Computed properties of BiGa2AlN4 (I-4)

BiGa2AlN4 was modelled from InGa2AlN4 (I-4; itself made from GaN by substitution) by replacing In by Bi.

Method
The geometry is from r2SCAN (VASP, 520 eV cutoff) under symmetry constraints. Values from the hybrid HSE06 (VASP) and PBEsol (VASP) follow a separate relaxation.

Computing times, on virtual CPUs of a shared Intel Xeon server
Method | k-points | One run
r2SCAN (VASP) | 8×8×8 | not given
PBEsol (VASP) | 8×8×8 | not given
SCAN (GPAW) | 8×8×8 | 14 min on 2 CPUs
r2SCAN-L (VASP) | 8×8×8 | not given
DD-RSH-CAM (VASP) | 5×5×5 | not given
HSE06 (VASP) | 4×4×4 | not given
One run is the wall time to compute the 8-atom cell from scratch, at fixed geometry with those k-points, plus any analysis of its bands, orbitals and charges, which differs between methods. One run of DD-RSH-CAM (VASP) leaves out the run for its permittivity. Semilocal runs correct the energies, forces and stresses of HSE06 (VASP) for a coarse k-mesh, and a single run's time leaves them out.

Spin-orbit coupling is left out of the properties listed below, though the crystal holds Bi. The HSE06 k-mesh is coarse, which can put its gap about 0.05 eV off.

Structure
The crystal is tetragonal (I-4). Its primitive cell in POSCAR format:
BiGa2AlN4
1.0
-2.3773 2.3773 4.6369
2.3773 -2.3773 4.6369
2.3773 2.3773 -4.6369
N Al Ga Bi
4 1 2 1
Direct
0.4204 0.8514 0.9856
0.8658 0.4348 0.0144
0.1486 0.1342 0.569
0.5652 0.5796 0.431
0.25 0.75 0.5
0.5 0.5 0
0.75 0.25 0.5
0 0 0

Al has 4 N at 1.92 Å; Ga has 4 N at 1.97 to 2.01 Å; Bi has 4 N at 2.33 Å.

Properties
Property | Method and value
Band gap (eV) | r2SCAN gives 0.71, HSE06 gives 1.05, PBEsol gives 0.41
Formation energy (eV/atom) | r2SCAN gives −0.354, HSE06 gives −0.230, PBEsol gives −0.328
Volume per atom (Å³) | r2SCAN gives 13.10, HSE06 gives 13.03, PBEsol gives 13.03
Harmonic-mean electron mass (m_e) | r2SCAN gives 0.544, PBEsol gives 0.535
Harmonic-mean hole mass (m_e) | r2SCAN gives 1.19, PBEsol gives 1.22
Highest TO phonon at Γ (cm⁻¹) | PBEsol gives 625

In r2SCAN the gap is indirect; the valence edge is mainly N p.

Stability
At 0 K, r2SCAN finds it unstable against strain.